Relaxed structures: IrSn4

In IrSn4, a fraction x of the Sn atoms was replaced by Pb. Every composition used one cell of 10 atoms with 8 of these sites, and the atoms and the lattice relaxed.

IrSn4 (P4/nbm), relaxed in r2SCAN (VASP):
{"group": "P4/nbm", "origin": 2, "cell": {"a": 6.384, "c": 5.7}, "sites": [["Ir", "2a", 0.25, 0.25, 0], ["Sn", "8m", 0.0718, 0.5718, 0.2566]]}

IrSn4 (P4/nbm), relaxed in PBEsol (GPAW):
{"group": "P4/nbm", "origin": 2, "cell": {"a": 6.342, "c": 5.612}, "sites": [["Ir", "2a", 0.25, 0.25, 0], ["Sn", "8m", 0.075, 0.575, 0.2566]]}

IrSn4 (P4/nbm), relaxed in LAK (VASP):
{"group": "P4/nbm", "origin": 2, "cell": {"a": 6.487, "c": 5.795}, "sites": [["Ir", "2a", 0.25, 0.25, 0], ["Sn", "8m", 0.0702, 0.5702, 0.2526]]}

IrSn4 (P4/nbm), relaxed in vdW-DF2 (SIESTA):
{"group": "P4/nbm", "origin": 2, "cell": {"a": 6.737, "c": 6.084}, "sites": [["Ir", "2a", 0.25, 0.25, 0], ["Sn", "8m", 0.0707, 0.5707, 0.2517]]}

IrSn3Pb (Aem2), relaxed in PBEsol (GPAW):
{"group": "Aem2", "cell": {"a": 5.695, "b": 9.127, "c": 9.014}, "sites": [["Ir", "4a", 0, 0, 0.4975], ["Pb", "4c", 0.2752, 0.25, 0.0782], ["Sn", "4c", 0.2382, 0.25, 0.4277], ["Sn", "8d", 0.252, 0.0741, 0.7483]]}

IrSn2Pb2 (Pnc2), relaxed in PBEsol (GPAW):
{"group": "Pnc2", "cell": {"a": 5.782, "b": 6.486, "c": 6.47}, "sites": [["Ir", "2a", 0, 0, 0.9953], ["Pb", "4c", 0.2711, 0.1719, 0.3268], ["Sn", "4c", 0.2337, 0.6801, 0.1755]]}

IrSn2Pb2 (Pnc2), relaxed in LAK (VASP):
{"group": "Pnc2", "cell": {"a": 6.085, "b": 6.703, "c": 6.693}, "sites": [["Ir", "2a", 0, 0, 0.9934], ["Pb", "4c", 0.272, 0.1718, 0.3265], ["Sn", "4c", 0.212, 0.6857, 0.1768]]}

IrSn2Pb2 (Pnc2), relaxed in vdW-DF2 (SIESTA):
{"group": "Pnc2", "cell": {"a": 6.291, "b": 6.853, "c": 6.87}, "sites": [["Ir", "2a", 0, 0, 0.0045], ["Pb", "4c", 0.2747, 0.6743, 0.1754], ["Sn", "4c", 0.2199, 0.1837, 0.3224]]}

Ir2SnPb7 (Cm), relaxed in PBEsol (GPAW):
{"group": "Cm", "cell": {"a": 9.312, "b": 9.267, "c": 5.881, "beta": 90.28}, "sites": [["Ir", "4b", 0.2492, 0.2432, 0.0069], ["Pb", "2a", 0.1757, 0.5, 0.7544], ["Pb", "2a", 0.3198, 0, 0.7332], ["Pb", "2a", 0.3311, 0.5, 0.2541], ["Pb", "4b", 0.0024, 0.3253, 0.255], ["Pb", "4b", 0.4965, 0.3238, 0.7496], ["Sn", "2a", 0.1773, 0, 0.2351]]}

IrPb4 (P4/nbm), relaxed in PBEsol (GPAW):
{"group": "P4/nbm", "origin": 2, "cell": {"a": 6.596, "c": 5.914}, "sites": [["Ir", "2a", 0.25, 0.25, 0], ["Pb", "8m", 0.0745, 0.5745, 0.2512]]}

IrPb4 (P4/nbm), relaxed in LAK (VASP):
{"group": "P4/nbm", "origin": 2, "cell": {"a": 6.855, "c": 6.28}, "sites": [["Ir", "2a", 0.25, 0.25, 0], ["Pb", "8m", 0.0733, 0.5733, 0.2388]]}
